HfW2VO8 (P-4m2)

This crystal was modelled from HfTi2VO8 (P-4m2; itself made from TiO2 by substitution) by replacing Ti by W.

The geometry is from r2SCAN (VASP, 520 eV cutoff) under symmetry constraints. Single-point runs followed with WC (GPAW). Values from PBEsol (VASP) and the machine-learned potential PET-OMat-S follow a separate relaxation.

Computing times, on virtual CPUs of a shared Intel Xeon server
Method | k-points | One run
r2SCAN (VASP) | 9×9×4 | not given
r2SCAN (GPAW) | 9×9×4 | 8.3 min on 8 CPUs
PBEsol (VASP) | 9×9×4 | not given
WC (GPAW) | 9×9×4 | 4.7 min on 8 CPUs
LAK (VASP) | 9×9×4 | not given
HSE06 (VASP) | 5×5×2 | not given
PET-OMat-S | n/a | under 1 s on 1 CPU
One run is the wall time to compute the 12-atom cell from scratch, at fixed geometry with those k-points, plus any analysis of its bands, orbitals and charges, which differs between methods.

A machine-learned potential finds that this structure, once disturbed, distorts and gains at least 10 meV per atom. r2SCAN tends to overstate a metal's moments. The density of states is a broadened average over interpolated bands, and can be 20% or more from the value at the Fermi level itself. The spins were started parallel, and another order may lie lower.

{"space_group": "P-4m2 (No. 115)", "abc_angstrom": [3.934, 3.934, 9.314], "angles": [90, 90, 90], "sites": [["O", "2f", 0.5, 0.5, 0.2337], ["O", "2g", 0, 0.5, 0.0535], ["O", "2g", 0, 0.5, 0.4845], ["O", "2e", 0, 0, 0.2769], ["W", "2g", 0, 0.5, 0.2797], ["V", "1d", 0, 0, 0.5], ["Hf", "1b", 0.5, 0.5, 0]]}

Property | Method and value
Formation energy (eV/atom) | r2SCAN gives −2.573
Spin moment per atom (μB) | r2SCAN gives 0.14, PBEsol gives 0.04, WC gives 0.12
Volume per atom (Å³) | r2SCAN gives 12.01, PET-OMat-S gives 13.34
Density of states within 0.4 eV of E_F (states/eV per atom) | r2SCAN gives 0.34, PBEsol gives 0.44, WC gives 0.43

It has no band gap in r2SCAN, and the states at the Fermi level are mainly W d and V d.

At 0 K, PET-OMat-S finds it unstable against strain.